Relaxed structures from a DFT study of Pd on Si's site in SiO2 (P3221)

They can include metastable forms and reference structures, such as a clean host or a free molecule. Learned potentials proposed many of the starting structures, and made any amorphous part.

A periodic cell (O48PdSi23, net moment 2 μB), relaxed in HSE06:
72
Lattice="-4.9196 -8.521 0 -9.8392 0 0 0 0 -10.8317" pbc="T T T"
Si -8.514 -6.284 -10.812
Si -10.962 -1.985 -10.801
O -11.982 -5.893 -10.273
O -4.672 -1.784 -10.211
O -7.117 -5.987 -10.077
O -9.535 -1.773 -10.077
O -9.586 -6.872 -9.76
O -7.1 -2.687 -9.79
O -2.187 -2.484 -9.705
O -4.614 -6.601 -9.637
Si -11.056 -6.601 -9.153
Si -8.519 -2.515 -9.068
Si -3.63 -2.212 -9.06
Si -6.048 -6.387 -8.944
O -11.779 -8.029 -8.846
O -9.136 -3.916 -8.556
O -6.488 -7.78 -8.268
O -4.109 -3.553 -8.317
O -3.515 -1.029 -7.975
O -10.914 -5.647 -7.854
O -5.993 -5.251 -7.791
O -8.308 -1.719 -7.666
Si -10.006 -4.438 -7.292
Si -7.464 -8.519 -7.222
Pd -7.747 -0.003 -7.223
Si -5.084 -4.081 -7.149
O -13.198 -6.8 -6.779
O -10.915 -3.265 -6.655
O -5.99 -2.87 -6.588
O -8.437 -7.486 -6.474
O -1.574 -0.738 -6.172
O -9.036 -4.965 -6.12
O -4.219 -4.611 -5.885
O -6.869 -0.495 -5.593
Si -10.97 -2.132 -5.5
Si -8.552 -6.309 -5.384
Si -3.595 -6.01 -5.376
Si -6.138 -1.919 -5.288
O -9.535 -1.922 -4.806
O -7.108 -6.039 -4.74
O -4.669 -1.644 -4.678
O -12.023 -5.833 -4.643
O -4.618 -6.76 -4.38
O -2.2 -2.532 -4.367
O -9.593 -6.742 -4.234
O -7.062 -2.631 -4.17
Si -6.04 -6.538 -3.647
Si -8.54 -2.317 -3.6
Si -3.595 -2.232 -3.628
Si -11.024 -6.476 -3.549
O -6.495 -7.932 -2.989
O -4.105 -3.629 -3.018
O -11.577 -7.849 -2.93
O -9.04 -3.68 -2.913
O -5.94 -5.427 -2.491
O -8.517 -1.122 -2.51
O -3.417 -1.163 -2.43
O -10.909 -5.415 -2.345
Si -5.044 -4.249 -1.87
Si -7.421 -8.518 -1.805
Si -7.594 -0.001 -1.805
Si -9.965 -4.271 -1.741
O -5.994 -3.11 -1.263
O -8.336 -7.35 -1.181
O -13.434 -7.397 -1.104
O -10.869 -3.094 -1.129
O -4.123 -4.841 -0.695
O -6.664 -0.677 -0.677
O -9.028 -4.886 -0.588
O -1.579 -0.587 -0.619
Si -6.107 -2.049 -0.059
Si -3.619 -6.204 -0.011

A periodic cell (O48PdSi23, charge -1, net moment 1 μB), relaxed in HSE06:
72
Lattice="-4.9196 -8.521 0 -9.8392 0 0 0 0 -10.8317" pbc="T T T"
Si -8.549 -6.322 -10.777
Si -3.597 -6.204 -10.829
Si -10.927 -1.999 -10.796
O -11.988 -5.922 -10.197
O -4.676 -1.802 -10.195
O -9.518 -1.79 -10.054
O -7.169 -5.99 -10.021
O -9.628 -6.937 -9.759
O -7.115 -2.708 -9.781
O -4.655 -6.576 -9.675
O -2.184 -2.49 -9.729
Si -11.093 -6.707 -9.077
Si -3.616 -2.217 -9.057
Si -8.521 -2.55 -9.007
Si -6.053 -6.352 -8.922
O -11.784 -8.108 -8.753
O -9.177 -3.988 -8.625
O -4.064 -3.557 -8.297
O -6.45 -7.757 -8.241
O -3.476 -1.018 -7.995
O -10.875 -5.724 -7.804
O -5.988 -5.204 -7.787
O -8.369 -1.85 -7.598
Si -9.99 -4.48 -7.314
Si -7.433 -8.52 -7.222
Pd -8.071 0 -7.223
Si -5.071 -4.04 -7.127
O -13.294 -6.672 -6.847
O -10.908 -3.314 -6.659
O -5.957 -2.799 -6.634
O -8.394 -7.496 -6.453
O -1.537 -0.764 -6.199
O -8.987 -4.961 -6.141
O -4.259 -4.534 -5.817
O -6.863 -0.411 -5.693
Si -10.975 -2.169 -5.521
Si -8.535 -6.302 -5.385
Si -3.603 -5.974 -5.436
Si -6.174 -1.813 -5.365
O -9.577 -1.945 -4.769
O -7.104 -6.032 -4.712
O -12.034 -5.818 -4.664
O -4.708 -1.583 -4.681
O -4.599 -6.733 -4.389
O -2.251 -2.534 -4.422
O -9.594 -6.722 -4.249
O -7.07 -2.595 -4.244
Si -3.629 -2.2 -3.666
Si -11.038 -6.461 -3.584
Si -6.007 -6.523 -3.646
Si -8.518 -2.314 -3.613
O -6.46 -7.915 -2.975
O -4.119 -3.584 -3.012
O -11.56 -7.829 -2.921
O -8.98 -3.679 -2.893
O -5.912 -5.421 -2.478
O -8.492 -1.114 -2.523
O -3.388 -1.143 -2.462
O -10.908 -5.385 -2.389
Si -5.02 -4.24 -1.86
Si -9.94 -4.281 -1.752
Si -7.572 0.001 -1.805
Si -2.47 0 -1.805
O -5.988 -3.134 -1.226
O -13.408 -7.401 -1.089
O -8.309 -7.378 -1.149
O -10.832 -3.1 -1.132
O -4.062 -4.839 -0.716
O -6.645 -0.694 -0.688
O -9.042 -4.939 -0.599
O -1.543 -0.607 -0.633
Si -6.119 -2.062 -0.028

A periodic cell (O48PdSi23, charge -2, net moment 2 μB), relaxed in HSE06:
72
Lattice="-4.9196 -8.521 0 -9.8392 0 0 0 0 -10.8317" pbc="T T T"
Si -8.513 -6.316 -10.77
Si -13.385 -6.215 -10.795
Si -6.171 -2.093 -10.781
Si -10.949 -2.05 -10.821
O -11.933 -5.997 -10.166
O -4.711 -1.814 -10.162
O -9.55 -1.852 -10.081
O -7.134 -5.972 -10.017
O -2.23 -2.549 -9.78
O -9.555 -6.953 -9.749
O -4.642 -6.5 -9.661
O -7.166 -2.677 -9.672
Si -11.035 -6.822 -9.052
Si -3.621 -2.21 -9.05
Si -6.026 -6.298 -8.887
Si -8.614 -2.576 -8.94
O -11.633 -8.234 -8.748
O -9.244 -4.067 -8.674
O -6.39 -7.712 -8.203
O -4.053 -3.511 -8.221
O -3.413 -0.966 -8.06
O -10.849 -5.827 -7.772
O -6.028 -5.119 -7.783
O -8.648 -1.919 -7.528
Si -10.008 -4.541 -7.327
Pd -13.059 -8.5 -7.226
Si -7.378 -8.515 -7.224
Si -5.105 -3.978 -7.077
O -13.483 -6.536 -6.923
O -10.965 -3.416 -6.639
O -5.998 -2.726 -6.636
O -8.318 -7.498 -6.427
O -8.97 -4.971 -6.154
O -1.545 -0.833 -6.207
O -4.351 -4.452 -5.722
O -6.72 -0.283 -5.705
Si -3.685 -5.935 -5.488
Si -10.978 -2.238 -5.533
Si -8.544 -6.307 -5.377
Si -6.145 -1.697 -5.375
O -9.591 -2.015 -4.767
O -12.106 -5.83 -4.699
O -4.648 -1.583 -4.709
O -7.167 -5.995 -4.612
O -4.647 -6.721 -4.409
O -2.235 -2.58 -4.394
O -9.65 -6.757 -4.303
O -7.041 -2.486 -4.235
Si -3.62 -2.207 -3.664
Si -11.09 -6.473 -3.642
Si -6.016 -6.516 -3.617
Si -8.504 -2.297 -3.622
O -6.44 -7.93 -2.972
O -4.175 -3.539 -2.959
O -11.593 -7.803 -2.891
O -8.898 -3.673 -2.872
O -10.886 -5.362 -2.479
O -8.55 -1.084 -2.542
O -3.383 -1.135 -2.47
O -5.87 -5.457 -2.414
Si -9.917 -4.293 -1.791
Si -5 -4.258 -1.794
Si -7.597 -0.015 -1.796
Si -2.456 -0.008 -1.805
O -8.266 -7.367 -1.15
O -10.839 -3.125 -1.182
O -6.012 -3.247 -1.077
O -13.416 -7.437 -1.032
O -3.948 -4.85 -0.729
O -6.668 -0.777 -0.729
O -9.051 -4.964 -0.622
O -1.55 -0.64 -0.634

A periodic cell (O48PdSi23, charge -3, net moment 1 μB), relaxed in HSE06:
72
Lattice="-4.9196 -8.521 0 -9.8392 0 0 0 0 -10.8317" pbc="T T T"
Si -8.486 -6.255 -10.79
Si -13.396 -6.239 -10.787
Si -6.131 -2.046 -10.711
O -9.498 -2.167 -10.394
O -11.931 -6.144 -10.166
O -4.65 -1.748 -10.153
O -7.097 -5.806 -10.094
O -2.207 -2.636 -9.859
O -9.481 -6.728 -9.646
O -4.637 -6.392 -9.626
O -7.108 -2.583 -9.567
Si -3.557 -2.227 -9.074
Si -10.971 -6.763 -8.962
Si -8.64 -2.405 -9.016
Si -6.048 -6.209 -8.906
O -11.31 -8.186 -8.454
O -9.1 -3.878 -8.464
O -6.488 -7.65 -8.353
O -4.071 -3.5 -8.252
O -3.29 -1.028 -8.053
O -8.94 -1.309 -7.96
O -10.951 -5.581 -7.817
O -6.078 -5.042 -7.787
Si -7.347 -8.451 -7.273
Si -10.012 -4.418 -7.254
Si -5.107 -3.942 -7.07
O -4.108 -6.932 -6.788
Pd -7.638 -0.293 -6.736
O -8.321 -7.402 -6.556
O -10.921 -3.243 -6.598
O -5.96 -2.67 -6.573
O -9.05 -4.954 -6.064
O -1.581 -0.68 -6.134
O -4.271 -4.531 -5.818
Si -3.767 -6.09 -5.538
Si -10.957 -2.076 -5.49
Si -8.49 -6.305 -5.395
Si -6.104 -1.511 -5.354
O -11.224 -8.403 -5.133
O -12.079 -6.043 -4.957
O -9.53 -1.833 -4.798
O -4.551 -1.649 -4.801
O -7.068 -5.968 -4.709
O -9.46 -6.881 -4.274
O -2.146 -2.498 -4.31
O -4.573 -6.595 -4.173
O -7.03 -2.308 -4.225
Si -11.083 -6.892 -3.978
Si -3.598 -2.209 -3.667
Si -6.031 -6.445 -3.571
Si -8.513 -2.252 -3.618
O -8.972 -3.67 -3.014
O -4.182 -3.533 -2.965
O -6.52 -7.851 -2.947
O -11.595 -7.862 -2.764
O -10.889 -5.53 -2.839
O -3.466 -1.102 -2.49
O -6 -5.356 -2.375
O -8.585 -1.134 -2.444
Si -10.022 -4.477 -2.052
Si -5.005 -4.236 -1.779
Si -2.474 -0.045 -1.8
Si -7.639 -0.038 -1.719
O -11 -3.373 -1.346
O -13.516 -7.488 -0.981
O -8.229 -7.494 -0.968
O -5.95 -3.191 -1.013
O -9.093 -5.071 -0.857
O -3.928 -4.89 -0.774
O -1.502 -0.827 -0.791
O -6.709 -0.745 -0.611
Si -10.963 -2.268 -0.174

A periodic cell (O48PdSi23, charge -4), relaxed in HSE06:
72
Lattice="-4.9196 -8.521 0 -9.8392 0 0 0 0 -10.8317" pbc="T T T"
Si -13.344 -6.262 -10.76
Si -10.876 -2.034 -10.789
Si -8.238 -6.328 -10.668
Si -6.163 -1.992 -10.732
O -11.814 -5.994 -10.345
O -4.674 -1.682 -10.19
O -6.812 -6.128 -10.016
O -9.52 -1.7 -10.039
O -2.219 -2.416 -9.763
O -9.371 -6.734 -9.619
O -7.157 -2.53 -9.61
O -4.426 -6.614 -9.52
Si -10.946 -6.787 -9.153
Si -3.651 -2.188 -9.056
O -11.481 -8.211 -8.928
Si -8.589 -2.344 -8.831
Si -5.754 -6.548 -8.555
O -9.245 -3.856 -8.627
O -6.643 -7.961 -8.442
O -4.143 -3.572 -8.433
O -10.967 -5.684 -7.906
O -6.171 -5.069 -7.903
O -3.537 -1.136 -7.853
O -8.644 -1.62 -7.474
Si -10.068 -4.468 -7.386
Si -5.108 -4.081 -7.212
Si -2.518 -0.064 -7.214
O -4.918 -6.922 -7.068
Pd -13.089 -8.091 -6.74
O -11.01 -3.362 -6.647
O -5.919 -2.843 -6.597
O -8.292 -7.468 -6.443
O -9.055 -4.972 -6.221
O -4.135 -4.698 -6.087
O -1.642 -0.829 -6.1
O -6.476 -0.28 -5.825
Si -3.769 -6.28 -5.684
Si -11.013 -2.236 -5.497
Si -8.593 -6.279 -5.423
Si -6.074 -1.719 -5.431
O -9.609 -2.063 -4.757
O -12.213 -5.835 -4.691
O -4.6 -1.69 -4.701
O -7.264 -5.878 -4.608
O -9.7 -6.741 -4.363
O -4.744 -6.597 -4.357
O -2.206 -2.644 -4.309
O -7.042 -2.42 -4.28
Si -11.136 -6.412 -3.689
Si -6.119 -6.427 -3.616
Si -8.492 -2.268 -3.637
Si -3.611 -2.282 -3.615
O -6.584 -7.855 -3.015
O -11.589 -7.75 -2.898
O -4.2 -3.588 -2.891
O -8.832 -3.615 -2.82
O -8.558 -1.026 -2.598
O -10.779 -5.337 -2.504
O -3.403 -1.173 -2.45
O -6.004 -5.4 -2.369
Si -12.522 -8.495 -1.831
Si -2.466 -0.034 -1.807
Si -9.777 -4.349 -1.732
Si -5.059 -4.275 -1.712
O -13.448 -7.442 -1.051
O -8.255 -7.493 -1.003
O -10.704 -3.253 -0.998
O -5.991 -3.202 -0.984
O -6.662 -0.762 -0.804
O -1.427 -0.728 -0.806
O -8.789 -5.034 -0.676
O -4.02 -4.911 -0.67

A periodic cell (O48PdSi23, charge -2), relaxed in HSE06:
72
Lattice="-4.9196 -8.521 0 -9.8392 0 0 0 0 -10.8317" pbc="T T T"
Si -13.43 -6.294 -10.757
Si -6.148 -1.939 -10.692
O -9.522 -2.069 -10.491
O -7.04 -5.962 -10.272
O -11.952 -6.151 -10.165
O -4.652 -1.709 -10.141
O -2.201 -2.515 -9.787
O -9.43 -6.731 -9.736
O -4.629 -6.634 -9.582
O -7.161 -2.392 -9.538
Si -10.901 -6.758 -9.053
Si -8.703 -2.094 -9.08
Si -6.112 -6.409 -9.02
Si -3.61 -2.243 -9.041
O -11.17 -8.258 -8.658
O -6.623 -7.777 -8.354
O -4.098 -3.623 -8.371
O -9.013 -0.721 -8.387
O -9.164 -3.471 -8.312
O -10.824 -5.567 -7.921
O -6.141 -5.212 -7.939
O -3.439 -1.135 -7.899
Si -10.021 -4.338 -7.264
Si -5.06 -4.243 -7.216
Pd -7.571 -0.033 -7.175
Si -2.525 -0.019 -7.2
O -8.328 -7.426 -6.465
O -11.069 -3.34 -6.529
O -5.846 -3.034 -6.503
O -4.166 -5.168 -6.251
O -9.02 -4.922 -6.127
O -1.651 -0.774 -6.08
O -13.803 -7.91 -5.811
O -6.112 -0.303 -5.836
Si -8.501 -6.254 -5.393
Si -10.995 -2.156 -5.432
Si -5.906 -1.805 -5.408
Si -13.552 -6.44 -5.319
O -12.021 -6.077 -4.87
O -9.496 -1.993 -4.896
O -7.088 -5.915 -4.681
O -4.438 -1.857 -4.73
O -6.977 -2.357 -4.284
O -9.519 -6.741 -4.249
O -2.061 -2.581 -4.153
O -4.579 -6.296 -3.945
Si -11.014 -6.507 -3.701
Si -8.457 -2.213 -3.696
Si -6.095 -6.341 -3.482
Si -3.52 -2.304 -3.524
O -6.518 -7.81 -2.956
O -11.516 -7.79 -2.875
O -8.916 -3.561 -2.924
O -4.154 -3.586 -2.796
O -10.908 -5.297 -2.635
O -8.517 -1.018 -2.604
O -3.446 -1.107 -2.446
O -6.156 -5.285 -2.262
Si -9.99 -4.207 -1.91
Si -12.501 -8.491 -1.816
Si -7.456 -8.468 -1.824
Si -5.091 -4.229 -1.653
O -11.06 -3.124 -1.354
O -8.409 -7.325 -1.229
O -13.465 -7.428 -1.081
O -6.016 -3.137 -0.942
O -9.127 -4.867 -0.716
O -6.66 -0.668 -0.702
O -1.629 -0.596 -0.661
O -4.076 -4.91 -0.603
Si -8.503 -6.2 -0.074
Si -1.196 -2.063 -0.135

A periodic cell (O48PdSi23, charge -1, net moment 3 μB), relaxed in HSE06:
72
Lattice="-4.9196 -8.521 0 -9.8392 0 0 0 0 -10.8317" pbc="T T T"
Si -13.414 -6.24 -10.809
Si -6.139 -2.006 -10.773
O -11.925 -5.975 -10.26
O -9.534 -1.894 -10.273
O -7.009 -5.964 -10.181
O -4.671 -1.757 -10.16
O -9.45 -6.705 -9.69
O -2.2 -2.533 -9.746
O -4.562 -6.648 -9.605
O -7.133 -2.524 -9.615
Si -10.956 -6.617 -9.118
Si -6.02 -6.405 -8.969
Si -8.64 -2.418 -9.022
Si -3.616 -2.23 -9.041
O -11.417 -8.094 -8.769
O -9.174 -3.884 -8.556
O -6.526 -7.79 -8.329
O -4.107 -3.572 -8.308
O -3.459 -1.071 -7.945
O -10.958 -5.615 -7.834
O -6.024 -5.246 -7.841
O -8.837 -1.486 -7.755
Si -10.026 -4.416 -7.288
Si -5.107 -4.104 -7.155
Pd -7.64 -0.008 -7.217
Si -2.513 0.001 -7.22
O -13.744 -7.029 -6.701
O -10.942 -3.272 -6.604
O -6.037 -2.904 -6.608
O -8.379 -7.449 -6.496
O -9.029 -4.948 -6.133
O -1.607 -0.73 -6.11
O -4.258 -4.64 -5.886
O -6.494 -0.428 -5.665
Si -10.936 -2.115 -5.475
Si -8.536 -6.289 -5.4
Si -3.719 -6.106 -5.426
Si -6.031 -1.906 -5.319
O -12.053 -6.002 -4.828
O -9.475 -1.876 -4.843
O -4.524 -1.82 -4.751
O -7.12 -5.986 -4.697
O -9.589 -6.763 -4.281
O -2.082 -2.557 -4.26
O -4.616 -6.637 -4.181
O -7.001 -2.549 -4.178
Si -11.058 -6.515 -3.67
Si -6.078 -6.463 -3.563
Si -8.491 -2.281 -3.633
Si -3.528 -2.296 -3.597
O -6.539 -7.878 -2.954
O -9.021 -3.646 -2.971
O -11.562 -7.847 -2.927
O -4.1 -3.627 -2.898
O -10.938 -5.378 -2.526
O -8.506 -1.109 -2.517
O -3.454 -1.145 -2.463
O -6.03 -5.361 -2.389
Si -9.986 -4.279 -1.852
Si -12.498 -8.52 -1.805
Si -7.464 -8.519 -1.805
Si -5.062 -4.239 -1.76
O -10.957 -3.156 -1.227
O -13.426 -7.406 -1.099
O -8.377 -7.373 -1.149
O -6.015 -3.137 -1.091
O -9.031 -4.894 -0.709
O -6.65 -0.674 -0.678
O -1.621 -0.639 -0.653
O -4.104 -4.872 -0.634
Si -11.001 -2.058 -0.05
Si -8.455 -6.225 -0.013

A periodic cell (O48PdSi23, charge +2), relaxed in DD-RSH-CAM:
72
Lattice="-4.9196 -8.521 0 -9.8392 0 0 0 0 -10.8317" pbc="T T T"
Si -3.659 -6.289 -10.828
Si -6.07 -1.993 -10.826
O -7.092 -6.046 -10.194
O -9.596 -1.839 -10.191
O -12.069 -6.004 -10.15
O -4.665 -1.738 -10.139
O -4.638 -6.752 -9.656
O -9.553 -6.677 -9.743
O -2.211 -2.49 -9.722
O -7.091 -2.405 -9.632
Si -10.949 -6.358 -9.119
Si -8.565 -2.307 -9.11
Si -6.089 -6.495 -9.038
Si -3.618 -2.215 -9.036
O -11.335 -7.935 -8.534
O -4.114 -3.567 -8.352
O -6.574 -7.826 -8.321
O -9.027 -3.552 -8.27
O -8.693 -0.936 -8.062
O -6 -5.324 -7.953
O -10.879 -5.378 -7.889
O -3.507 -1.085 -7.92
Si -5.046 -4.259 -7.279
Pd -12.347 -8.515 -7.214
Si -7.496 -8.52 -7.22
Si -9.964 -4.261 -7.17
O -5.954 -3.142 -6.552
O -8.43 -7.432 -6.528
O -10.91 -3.185 -6.503
O -13.621 -7.597 -6.362
O -4.115 -4.98 -6.181
O -9.04 -4.952 -6.09
O -1.666 -0.694 -6.11
O -6.377 -0.583 -5.93
Si -8.543 -6.306 -5.41
Si -1.17 -2.027 -5.405
Si -3.655 -6.215 -5.328
Si -6.02 -2.159 -5.326
O -12.018 -6.117 -4.811
O -9.562 -1.765 -4.78
O -7.136 -6.033 -4.722
O -4.627 -1.845 -4.694
O -9.59 -6.784 -4.307
O -7.15 -2.501 -4.303
O -2.17 -2.493 -4.254
O -4.683 -6.678 -4.244
Si -10.993 -6.523 -3.618
Si -6.133 -6.471 -3.571
Si -8.577 -2.227 -3.613
Si -3.575 -2.266 -3.549
O -11.526 -7.845 -2.925
O -6.576 -7.838 -2.91
O -9.073 -3.573 -2.949
O -4.113 -3.605 -2.882
O -10.901 -5.359 -2.543
O -6.008 -5.324 -2.48
O -8.432 -1.092 -2.513
O -3.498 -1.108 -2.474
Si -12.439 -8.518 -1.804
Si -9.979 -4.266 -1.841
Si -5.066 -4.254 -1.772
Si -2.573 -0.004 -1.803
O -13.353 -7.424 -1.096
O -8.43 -7.431 -1.13
O -10.913 -3.192 -1.13
O -5.98 -3.15 -1.077
O -9.033 -4.93 -0.735
O -4.168 -4.947 -0.659
O -6.607 -0.669 -0.681
O -1.649 -0.68 -0.696
Si -8.5 -6.267 -0.061
Si -1.203 -2.049 -0.036

A periodic cell (O48PdSi23, net moment 2 μB), relaxed in DD-RSH-CAM:
72
Lattice="-4.9196 -8.521 0 -9.8392 0 0 0 0 -10.8317" pbc="T T T"
Si -8.52 -6.31 -10.809
Si -10.978 -2.014 -10.795
O -12.042 -5.903 -10.241
O -4.743 -1.794 -10.153
O -7.177 -6.012 -10.013
O -9.603 -1.79 -10.018
O -9.642 -6.85 -9.816
O -7.173 -2.668 -9.845
O -2.256 -2.462 -9.76
O -4.673 -6.588 -9.685
Si -11.072 -6.576 -9.167
Si -8.538 -2.493 -9.062
Si -3.65 -2.171 -9.06
Si -6.06 -6.362 -8.938
O -11.768 -7.99 -8.822
O -9.124 -3.873 -8.518
O -4.093 -3.47 -8.262
O -6.467 -7.713 -8.2
O -3.466 -0.968 -8.036
O -10.888 -5.619 -7.9
O -5.942 -5.201 -7.842
O -8.253 -1.671 -7.711
Si -9.981 -4.453 -7.296
Si -7.428 -8.519 -7.222
Pd -7.678 -0.002 -7.222
Si -5.059 -4.066 -7.147
O -13.147 -6.847 -6.731
O -10.863 -3.315 -6.604
O -5.965 -2.899 -6.542
O -8.388 -7.548 -6.413
O -9.019 -5.049 -6.176
O -1.552 -0.805 -6.241
O -4.207 -4.653 -5.925
O -6.857 -0.533 -5.619
Si -10.981 -2.157 -5.505
Si -8.572 -6.349 -5.383
Si -3.615 -6.03 -5.381
Si -6.154 -1.944 -5.274
O -9.594 -1.935 -4.757
O -7.178 -6.06 -4.684
O -12.097 -5.852 -4.587
O -4.725 -1.667 -4.622
O -4.686 -6.741 -4.437
O -2.26 -2.507 -4.431
O -9.664 -6.732 -4.291
O -7.123 -2.621 -4.201
Si -6.057 -6.508 -3.652
Si -8.559 -2.288 -3.595
Si -3.6 -2.205 -3.632
Si -11.045 -6.452 -3.55
O -4.078 -3.568 -2.97
O -6.47 -7.866 -2.938
O -11.568 -7.793 -2.88
O -9.024 -3.611 -2.854
O -5.898 -5.371 -2.559
O -8.48 -1.073 -2.559
O -3.362 -1.116 -2.491
O -10.859 -5.371 -2.399
Si -5.01 -4.246 -1.877
Si -7.381 -8.519 -1.805
Si -7.571 -0.001 -1.805
Si -9.93 -4.274 -1.734
O -5.943 -3.154 -1.209
O -13.397 -7.446 -1.054
O -8.28 -7.398 -1.12
O -10.826 -3.149 -1.062
O -4.107 -4.911 -0.756
O -6.654 -0.733 -0.729
O -1.553 -0.654 -0.671
O -9 -4.947 -0.635
Si -6.126 -2.072 -0.058
Si -3.639 -6.233 -0.017

A periodic cell (O48PdSi23, charge -1, net moment 1 μB), relaxed in DD-RSH-CAM:
72
Lattice="-4.9196 -8.521 0 -9.8392 0 0 0 0 -10.8317" pbc="T T T"
Si -8.553 -6.348 -10.768
Si -10.95 -2.035 -10.795
O -12.046 -5.934 -10.173
O -4.752 -1.801 -10.131
O -7.227 -6.018 -9.95
O -9.595 -1.812 -9.998
O -7.194 -2.699 -9.853
O -9.685 -6.905 -9.808
O -2.262 -2.471 -9.792
O -4.711 -6.554 -9.724
Si -11.114 -6.684 -9.091
Si -3.637 -2.17 -9.058
Si -8.54 -2.535 -9.014
Si -6.058 -6.321 -8.916
O -11.78 -8.064 -8.737
O -9.166 -3.955 -8.593
O -6.414 -7.68 -8.164
O -4.046 -3.461 -8.233
O -3.416 -0.943 -8.069
O -10.862 -5.693 -7.854
O -5.926 -5.151 -7.838
O -8.31 -1.812 -7.651
Si -9.966 -4.501 -7.321
Si -7.384 -8.52 -7.222
Pd -8.024 0 -7.223
Si -5.046 -4.02 -7.12
O -13.235 -6.71 -6.793
O -10.845 -3.367 -6.607
O -5.944 -2.83 -6.585
O -8.333 -7.571 -6.379
O -1.499 -0.84 -6.278
O -8.967 -5.057 -6.205
O -4.247 -4.568 -5.848
O -6.859 -0.456 -5.708
Si -10.979 -2.199 -5.527
Si -8.556 -6.35 -5.384
Si -3.621 -5.988 -5.43
Si -6.194 -1.836 -5.351
O -9.633 -1.966 -4.719
O -7.182 -6.05 -4.649
O -12.113 -5.827 -4.592
O -4.766 -1.615 -4.633
O -2.308 -2.505 -4.493
O -4.676 -6.71 -4.444
O -9.67 -6.722 -4.312
O -7.127 -2.582 -4.268
Si -3.633 -2.174 -3.674
Si -6.03 -6.487 -3.646
Si -11.057 -6.44 -3.581
Si -8.537 -2.286 -3.606
O -4.08 -3.524 -2.965
O -11.555 -7.77 -2.867
O -6.437 -7.841 -2.915
O -8.964 -3.607 -2.828
O -8.465 -1.063 -2.573
O -5.877 -5.352 -2.546
O -3.335 -1.092 -2.531
O -10.843 -5.349 -2.44
Si -4.981 -4.232 -1.871
Si -7.556 0.001 -1.805
Si -2.435 -0.001 -1.805
Si -9.901 -4.288 -1.741
O -5.923 -3.169 -1.175
O -8.254 -7.429 -1.079
O -10.796 -3.169 -1.064
O -13.381 -7.453 -1.038
O -4.046 -4.912 -0.781
O -6.641 -0.753 -0.743
O -1.52 -0.681 -0.694
O -9.002 -4.999 -0.647
Si -3.615 -6.232 -0.004
Si -6.139 -2.082 -0.031

A periodic cell (O48PdSi23, charge -2, net moment 2 μB), relaxed in DD-RSH-CAM:
72
Lattice="-4.9196 -8.521 0 -9.8392 0 0 0 0 -10.8317" pbc="T T T"
Si -13.407 -6.253 -10.798
Si -8.496 -6.325 -10.764
Si -10.987 -2.099 -10.821
Si -6.189 -2.1 -10.787
O -11.981 -5.981 -10.169
O -4.8 -1.793 -10.074
O -7.162 -5.992 -9.957
O -9.64 -1.891 -10.029
O -9.6 -6.885 -9.793
O -7.25 -2.673 -9.762
O -2.326 -2.528 -9.847
O -4.671 -6.505 -9.681
Si -11.056 -6.779 -9.092
Si -8.64 -2.586 -8.958
Si -3.646 -2.149 -9.046
Si -6.015 -6.267 -8.875
O -11.647 -8.169 -8.783
O -9.238 -4.062 -8.663
O -6.374 -7.616 -8.11
O -4.023 -3.394 -8.141
O -3.348 -0.878 -8.144
O -10.862 -5.799 -7.824
O -5.942 -5.057 -7.838
O -8.606 -1.909 -7.583
Si -9.983 -4.575 -7.343
Pd -12.998 -8.507 -7.222
Si -7.332 -8.517 -7.221
Si -5.076 -3.944 -7.068
O -13.465 -6.565 -6.862
O -10.875 -3.47 -6.589
O -5.994 -2.746 -6.591
O -8.269 -7.61 -6.324
O -1.499 -0.916 -6.308
O -8.938 -5.096 -6.246
O -4.34 -4.457 -5.743
O -6.742 -0.354 -5.657
Si -10.955 -2.261 -5.55
Si -3.72 -5.93 -5.469
Si -8.576 -6.373 -5.38
Si -6.161 -1.746 -5.334
O -9.609 -2.014 -4.748
O -4.693 -1.649 -4.656
O -12.196 -5.846 -4.619
O -4.743 -6.67 -4.451
O -7.269 -6.024 -4.545
O -2.256 -2.545 -4.461
O -9.746 -6.758 -4.382
O -7.08 -2.523 -4.237
Si -3.596 -2.197 -3.67
Si -11.117 -6.456 -3.635
Si -6.061 -6.461 -3.612
Si -8.515 -2.269 -3.623
O -6.41 -7.84 -2.895
O -4.083 -3.5 -2.898
O -11.589 -7.743 -2.83
O -8.925 -3.584 -2.821
O -8.51 -1.032 -2.6
O -10.814 -5.344 -2.525
O -5.877 -5.344 -2.497
O -3.319 -1.082 -2.546
Si -9.886 -4.304 -1.782
Si -4.963 -4.243 -1.809
Si -7.58 -0.015 -1.795
Si -2.416 -0.008 -1.802
O -8.209 -7.423 -1.07
O -10.83 -3.221 -1.104
O -13.392 -7.499 -0.976
O -5.917 -3.243 -1.043
O -3.977 -4.949 -0.785
O -6.667 -0.828 -0.78
O -8.979 -5.01 -0.689
O -1.522 -0.724 -0.702
